Relaxed structures: Ti2TaNb2N5

Biaxial strain was applied to Ti2TaNb2N5 in the (010) plane. Positive strain is tensile. Indices refer to the conventional cell of the ordered crystal (C2/m). The atoms and the rest of the lattice relaxed, so that the only stress is the imposed one.

Ti2TaNb2N5 (C2/m), +1% biaxial strain in the (010) plane, relaxed in PBEsol (VASP):
{"group": "C2/m", "cell": {"a": 10.228, "b": 3.015, "c": 7.598, "beta": 119.75}, "sites": [["N", "2b", 0, 0.5, 0], ["N", "4i", 0.1023, 0, 0.4002], ["N", "4i", 0.203, 0.5, 0.7877], ["Nb", "4i", 0.1077, 0, 0.906], ["Ta", "2d", 0, 0.5, 0.5], ["Ti", "4i", 0.1967, 0.5, 0.3031]]}

Ti2TaNb2N5 (C2/m), +2% biaxial strain in the (010) plane, relaxed in PBEsol (VASP):
{"group": "C2/m", "cell": {"a": 10.329, "b": 2.993, "c": 7.673, "beta": 119.75}, "sites": [["N", "2b", 0, 0.5, 0], ["N", "4i", 0.1008, 0, 0.3977], ["N", "4i", 0.202, 0.5, 0.7863], ["Nb", "4i", 0.1095, 0, 0.9085], ["Ta", "2d", 0, 0.5, 0.5], ["Ti", "4i", 0.1982, 0.5, 0.3049]]}
